Relaxed structures: Sn2Ge3

The amount of Sb in Sn2Ge3 was varied, by putting it in place of one Ge atom (site 5 of 6) in cells of 30, 20 and 10 atoms. In each cell the atoms and the lattice relaxed.

Sb substituting for Ge (site 5 of 6) in Sn2Ge3 (Cm), 5.56% Sb, relaxed in PBEsol:
30
Lattice="7.1118 6.456 0.0127 -7.1118 6.456 -0.0127 -5.1559 0 9.1317" pbc="T T T"
Ge -0.048 0.022 0.042
Ge -0.099 4.304 0.029
Ge -0.048 8.586 0.042
Sn -4.561 6.459 0.591
Sn 2.551 8.605 0.604
Sn 2.461 4.304 0.757
Ge -3.809 4.304 1.946
Ge 3.333 6.482 1.987
Ge -3.779 8.582 1.975
Ge -1.337 4.304 2.167
Ge 5.814 6.439 2.185
Ge -1.298 8.625 2.173
Sn -0.52 2.153 3.483
Sn -0.52 6.455 3.483
Sn -0.522 10.76 3.539
Ge -5.036 4.304 4.098
Ge 2.069 6.463 4.122
Ge -5.043 8.601 4.11
Ge -4.542 10.76 5.325
Ge -4.607 2.156 5.357
Ge -4.607 6.452 5.357
Sn -2.02 2.005 5.873
Sn -2.02 6.603 5.873
Sn -1.97 10.76 5.966
Sb -1.358 4.304 7.382
Ge -8.455 6.427 7.392
Ge -1.343 8.637 7.405
Sn -5.829 2.15 7.722
Sn -5.829 6.458 7.722
Sn -5.658 10.76 7.735

Sb substituting for Ge (site 5 of 6) in Sn2Ge3 (Cm), 8.33% Sb, relaxed in PBEsol:
20
Lattice="7.1238 -2.1656 -0.0006 0.0016 -8.6569 -0.0131 -1.9457 -2.1778 -9.165" pbc="T T T"
Ge 5.094 -8.703 -9.142
Ge 5.121 -4.315 -9.11
Sn 0.604 -10.825 -8.572
Sn 0.529 -6.508 -8.412
Ge 1.385 -8.696 -7.183
Ge 1.376 -4.312 -7.186
Ge 3.864 -8.661 -7
Ge 3.858 -4.348 -6.98
Sn 4.654 -10.83 -5.689
Sn 4.668 -6.51 -5.665
Ge 0.118 -8.662 -5.047
Ge 0.139 -4.338 -5.03
Ge 0.558 -6.51 -3.811
Ge 0.568 -2.164 -3.817
Sn 3.15 -6.634 -3.281
Sn 3.156 -2.027 -3.279
Sb 3.806 -4.332 -1.765
Ge 3.832 -8.661 -1.734
Sn 6.465 -8.671 -1.438
Sn 6.62 -4.318 -1.384

Sb substituting for Ge (site 5 of 6) in Sn2Ge3 (Cm), 16.7% Sb, relaxed in PBEsol:
10
Lattice="0 -4.3629 0 7.1924 2.1815 0.0062 1.9695 -2.1815 9.2649" pbc="T T T"
Ge 7.113 -2.181 0.064
Sn 2.483 0 0.797
Ge 3.357 -2.181 2.05
Ge 5.854 -2.181 2.202
Sn 6.705 0 3.482
Ge 2.091 -2.181 4.193
Ge 2.509 -4.363 5.394
Sn 5.124 -4.363 5.843
Sb 5.824 -2.181 7.527
Sn 8.667 -2.181 7.861
